Trigonal In4BN4As from first principles

In4BN4As was built from Al4BN4P (R3m; itself made from AlN by substitution) by replacing P by As, then replacing Al by In.

VASP relaxed the cell in r2SCAN+rVV10, with PBE PAW potentials (B, N, As, In_d), a 520 eV cutoff, Gaussian smearing of 0.1 eV. A copy was also relaxed with rev-vdW-DF2 (VASP).

Computing times, on virtual CPUs of a shared Intel Xeon server
Method | k-points | One run
r2SCAN+rVV10 (VASP) | 11×11×11 | 3.7 min on 16 CPUs
rev-vdW-DF2 (VASP) | 11×11×11 | 2.6 min on 8 CPUs
HSE06 (VASP) | 10×10×10 | 5.1 h on 16 CPUs
One run is the wall time to compute the 10-atom cell from scratch, at fixed geometry with those k-points, plus any analysis of its bands, orbitals and charges, which differs between methods. HSE06 (VASP) takes its exact exchange from every second k-point along each axis.

A machine-learned potential finds that this structure, once disturbed, distorts and gains at least 319 meV per atom. The density of states is a broadened average over interpolated bands, and can be 20% or more from the value at the Fermi level itself.

The crystal is trigonal (R3m). Its primitive cell in JSON:
{"lattice_angstrom": [[-3.2685, 0.0, 0.0], [1.6342, -2.8306, 0.0], [1.6342, 0.9435, 17.144]], "species": ["B", "N", "N", "N", "N", "In", "In", "In", "In", "As"], "fractional": [[0.1662, 0.5831, 0.7493], [0.4809, 0.2404, 0.7213], [0.6943, 0.8471, 0.5414], [0.9098, 0.4549, 0.3646], [0.1254, 0.0627, 0.1881], [0.0417, 0.0208, 0.0625], [0.3963, 0.1981, 0.5944], [0.6117, 0.8058, 0.4175], [0.8271, 0.4136, 0.2407], [0.2467, 0.6234, 0.8701]]}

Property | r2SCAN+rVV10 | rev-vdW-DF2
Formation energy (eV/atom) | 0.252 | 0.344
Volume per atom (Å³) | 15.86 | 16.12
Density of states at E_F (states/eV per atom) | 0.15 | 0.19

It has no band gap in r2SCAN+rVV10, and the states at the Fermi level are mainly As p and N p. It has none in HSE06 either.

In r2SCAN+rVV10 it is unstable against its elements.